Crystal record: InGa2Al2N5 (I4mm)

The starting structure is that of AlN (Fm-3m), with 2/5 of the Al replaced by Ga and 1/5 of the Al replaced by In in one ordered arrangement.

How was it computed?
Our DFT code relaxed the cell in HSE06, with our DFT code's soft PAW datasets, plane waves to 420 eV, Gaussian smearing of 0.02 eV. That geometry also served for r2SCAN+SOC (our DFT code). A copy was also relaxed with r2SCAN (our DFT code).

Computing times, on virtual CPUs of a shared AMD EPYC server
Method | k-points | One run
HSE06 (our DFT code) | 8×8×8 | 82 s on 6 CPUs
r2SCAN (our DFT code) | 8×8×8 | 72 s on 1 CPU
r2SCAN+SOC (our DFT code) | 8×8×8 | 2 min on 1 CPU
HSE12 (our DFT code) | 5×5×5 | 58 s on 2 CPUs
One run is the wall time to compute the 10-atom cell from scratch, at fixed geometry with those k-points, plus any analysis of its bands, orbitals and charges, which differs between methods. Semilocal runs correct the energies, forces and stresses of HSE12 (our DFT code) for a coarse k-mesh, and a single run's time leaves them out.

Where are the atoms?
The crystal is tetragonal (I4mm). Its primitive cell in POSCAR format:
InGa2Al2N5
1.0
0 -3.0163 0
-3.0163 0 0
1.5081 -1.5081 -10.636
N Al Ga In
5 2 2 1
Direct
0.9908 0.0092 0.0184
0.3972 0.6028 0.2056
0.8026 0.1974 0.3948
0.2082 0.7918 0.5837
0.6059 0.3941 0.7881
0.8954 0.1046 0.2091
0.7072 0.2928 0.5857
0.3014 0.6986 0.3973
0.491 0.509 0.0181
0.1003 0.8997 0.7993

What does the calculation predict?
Method | Band gap (eV) | Formation energy (eV/atom) | Volume per atom (Å³) | Harmonic-mean electron mass (m_e)
HSE06 | 1.63 | −0.391 | 9.68 | n/a
r2SCAN | 0.82 | −0.509 | 9.75 | 0.558
r2SCAN+SOC | 0.90 | n/a | n/a | 0.556

In HSE06 the gap is indirect. Local-orbital LDA in the program CP2K disagrees on the band gap, giving 0.20 eV. PBEsol in our DFT code disagrees on the band gap, giving 0.34 eV. The machine-learned potential MACE-MPA-0 has no result, as it relaxes the parent to another structure.

What is known of its stability?
At 0 K, PBEsol in our DFT code finds no imaginary vibration at the zone centre.